Relaxed structures: NbPtSi

Films of NbPtSi with (110) faces were cut to different thicknesses. Each has the bulk's composition, and bare surfaces. The in-plane lattice was held at the bulk's, and all atoms relaxed.

The (110) surface of NbPtSi (Pnma), 4.9 Å film, relaxed in r2SCAN:
18
Lattice="7.5081 0 0 0 7.3834 0 0 0 17.74" pbc="T T F"
Si 6.714 1.138 7.054
Si 2.759 6.572 7.065
Pt 7.412 3.417 7.259
Nb 0.236 6.119 7.285
Pt 2.441 4.259 7.434
Pt 4.669 0.234 7.985
Nb 1.634 1.337 8.072
Si 3.947 2.628 8.226
Nb 5.139 4.971 8.322
Nb 6.304 2.413 9.418
Si 7.496 4.755 9.514
Nb 2.301 6.046 9.668
Pt 6.774 7.149 9.755
Pt 1.494 3.125 10.306
Nb 3.699 1.264 10.455
Pt 4.031 3.966 10.481
Si 1.176 0.812 10.675
Si 4.729 6.245 10.686

The (110) surface of NbPtSi (Pnma), 4.9 Å film, relaxed in PBEsol:
18
Lattice="7.4551 0 0 0 7.353 0 0 0 17.74" pbc="T T F"
Si 6.667 1.161 7.038
Si 2.734 6.54 7.069
Pt 7.327 3.438 7.266
Nb 0.219 6.113 7.326
Pt 2.39 4.235 7.473
Pt 4.648 0.233 7.978
Nb 1.612 1.343 8.075
Si 3.94 2.617 8.199
Nb 5.082 4.966 8.316
Nb 6.28 2.387 9.423
Si 7.422 4.736 9.541
Nb 2.295 6.01 9.665
Pt 6.714 7.12 9.762
Pt 1.517 3.118 10.267
Nb 3.688 1.24 10.414
Pt 4.035 3.915 10.474
Si 1.173 0.813 10.671
Si 4.695 6.192 10.702

The (110) surface of NbPtSi (Pnma), 6.6 Å film, relaxed in r2SCAN:
24
Lattice="7.5081 0 0 0 7.3834 0 0 0 19.3791" pbc="T T F"
Nb 0.523 6.075 6.844
Si 6.767 0.95 7.028
Si 2.963 6.463 7.032
Pt 7.459 3.203 7.121
Pt 2.42 4.192 7.628
Pt 4.654 0.325 8.004
Nb 1.773 1.29 7.989
Si 4.054 2.647 8.24
Nb 4.927 5.06 8.791
Si 0.071 4.656 8.922
Pt 7.038 7.036 9.184
Nb 6.265 2.403 9.587
Nb 2.407 6.095 9.792
Pt 1.634 3.344 10.195
Si 1.094 0.964 10.457
Nb 3.746 1.369 10.588
Si 4.619 6.339 11.139
Pt 4.019 4.017 11.376
Nb 6.899 4.981 11.39
Pt 6.252 0.5 11.751
Si 5.709 2.772 12.347
Pt 1.213 6.895 12.258
Si 1.905 4.642 12.351
Nb 0.642 2.383 12.535

The (110) surface of NbPtSi (Pnma), 6.6 Å film, relaxed in PBEsol (doubtful: this method may have relaxed the cell to another structure than the given one):
24
Lattice="7.4551 0 0 0 7.353 0 0 0 19.3791" pbc="T T F"
Nb 0.463 6.057 6.842
Si 6.574 0.937 7.137
Pt 7.37 3.164 7.116
Si 2.931 6.473 7.07
Pt 2.401 4.202 7.605
Nb 1.669 1.235 8.026
Pt 4.496 0.364 8.325
Nb 5.013 4.989 8.439
Si 3.831 2.682 8.68
Si 0.134 4.633 8.883
Pt 6.966 6.978 9.225
Nb 6.265 2.404 9.608
Nb 2.346 6.081 9.771
Pt 1.645 3.301 10.154
Si 1.023 0.956 10.496
Si 4.781 6.358 10.699
Nb 3.599 1.312 10.94
Pt 4.115 4.041 11.054
Nb 6.943 4.911 11.353
Pt 6.21 0.526 11.774
Si 2.038 4.614 12.242
Si 5.68 2.797 12.309
Pt 1.241 6.841 12.263
Nb 0.694 2.38 12.537

The (110) surface of NbPtSi (Pnma), 8.2 Å film, relaxed in r2SCAN:
30
Lattice="7.5081 0 0 0 7.3834 0 0 0 21.0183" pbc="T T F"
Nb 0.539 6.036 6.799
Si 6.665 0.861 7.141
Pt 7.41 3.168 7.116
Si 2.999 6.502 7.088
Pt 2.453 4.217 7.664
Nb 1.705 1.209 8.096
Nb 5.178 4.955 8.172
Pt 4.524 0.407 8.395
Si 3.885 2.703 8.726
Si 0.232 4.631 8.902
Pt 7.058 6.954 9.234
Nb 6.365 2.41 9.567
Nb 2.312 6.176 9.838
Pt 1.649 3.268 10.245
Si 4.919 6.417 10.387
Si 0.983 0.967 10.632
Pt 4.253 4.115 10.773
Nb 3.59 1.207 11.18
Nb 7.045 4.973 11.451
Pt 6.352 0.429 11.784
Si 5.671 2.752 12.117
Si 2.017 4.681 12.292
Pt 1.379 6.977 12.623
Nb 0.724 2.428 12.846
Nb 4.197 6.174 12.922
Pt 3.449 3.166 13.354
Si 2.903 0.882 13.93
Pt 6 4.215 13.902
Si 6.745 6.522 13.877
Nb 5.363 1.347 14.219

The (110) surface of NbPtSi (Pnma), 8.2 Å film, relaxed in PBEsol:
30
Lattice="7.4551 0 0 0 7.353 0 0 0 21.0183" pbc="T T F"
Nb 0.491 6.002 6.822
Si 6.581 0.864 7.146
Pt 7.326 3.164 7.125
Si 2.948 6.473 7.104
Pt 2.399 4.187 7.656
Nb 1.666 1.222 8.088
Nb 5.115 4.959 8.175
Pt 4.462 0.409 8.42
Si 3.857 2.705 8.719
Si 0.201 4.611 8.921
Pt 6.992 6.938 9.235
Nb 6.32 2.387 9.572
Nb 2.285 6.126 9.83
Pt 1.644 3.255 10.242
Si 4.867 6.396 10.403
Si 0.994 0.957 10.616
Pt 4.217 4.098 10.776
Nb 3.576 1.227 11.189
Nb 6.996 4.966 11.446
Pt 6.324 0.415 11.783
Si 5.66 2.742 12.098
Si 2.003 4.648 12.299
Pt 1.399 6.944 12.598
Nb 0.746 2.394 12.843
Nb 4.194 6.131 12.93
Pt 3.462 3.166 13.362
Si 2.913 0.88 13.914
Pt 5.99 4.189 13.893
Si 6.735 6.489 13.872
Nb 5.37 1.351 14.196

The (110) surface of NbPtSi (Pnma), 9.8 Å film, relaxed in r2SCAN:
36
Lattice="7.5081 0 0 0 7.3834 0 0 0 22.6574" pbc="T T F"
Nb 0.516 6.044 6.825
Si 2.997 6.486 7.028
Si 6.667 0.894 7.149
Pt 7.405 3.19 7.129
Pt 2.459 4.204 7.629
Nb 1.703 1.187 8.078
Nb 5.13 4.939 8.171
Pt 4.516 0.383 8.36
Si 3.843 2.695 8.761
Si 0.166 4.649 8.927
Pt 7.003 6.96 9.264
Nb 6.31 2.427 9.571
Nb 2.285 6.193 9.72
Pt 1.587 3.247 10.227
Si 4.91 6.494 10.448
Si 0.953 0.967 10.599
Pt 4.288 4.207 10.822
Nb 3.583 1.284 11.113
Nb 7.057 4.976 11.545
Pt 6.352 0.516 11.836
Si 2.178 4.659 12.059
Si 5.73 2.802 12.209
Pt 1.545 6.939 12.43
Nb 0.847 2.501 12.937
Nb 4.33 6.119 13.086
Pt 3.637 3.268 13.393
Si 2.966 0.957 13.731
Si 6.797 6.386 13.897
Pt 6.124 4.074 14.297
Nb 5.51 1.247 14.486
Nb 1.429 4.879 14.58
Pt 0.673 0.512 15.028
Si 3.974 4.586 15.508
Pt 3.235 6.882 15.529
Si 0.135 2.795 15.629
Nb 2.616 2.352 15.832

The (110) surface of NbPtSi (Pnma), 9.8 Å film, relaxed in PBEsol:
36
Lattice="7.4551 0 0 0 7.353 0 0 0 22.6574" pbc="T T F"
Nb 0.476 6.013 6.855
Si 2.959 6.454 7.048
Pt 7.318 3.174 7.144
Si 6.575 0.885 7.16
Pt 2.397 4.175 7.628
Nb 1.664 1.192 8.074
Nb 5.072 4.961 8.165
Pt 4.449 0.395 8.403
Si 3.826 2.706 8.742
Si 0.136 4.627 8.946
Pt 6.945 6.947 9.271
Nb 6.273 2.397 9.586
Nb 2.258 6.147 9.733
Pt 1.592 3.234 10.219
Si 4.861 6.456 10.459
Si 0.961 0.962 10.597
Pt 4.25 4.167 10.809
Nb 3.568 1.285 11.132
Nb 6.997 4.962 11.525
Pt 6.315 0.491 11.849
Si 2.149 4.638 12.06
Si 5.704 2.78 12.198
Pt 1.518 6.911 12.438
Nb 0.852 2.47 12.925
Nb 4.292 6.074 13.071
Pt 3.62 3.271 13.386
Si 2.974 0.95 13.711
Si 6.739 6.382 13.915
Pt 6.116 4.071 14.254
Nb 5.493 1.285 14.492
Nb 1.446 4.868 14.584
Pt 0.713 0.499 15.029
Si 3.99 4.562 15.498
Pt 3.247 6.85 15.513
Si 0.151 2.778 15.61
Nb 2.634 2.336 15.803
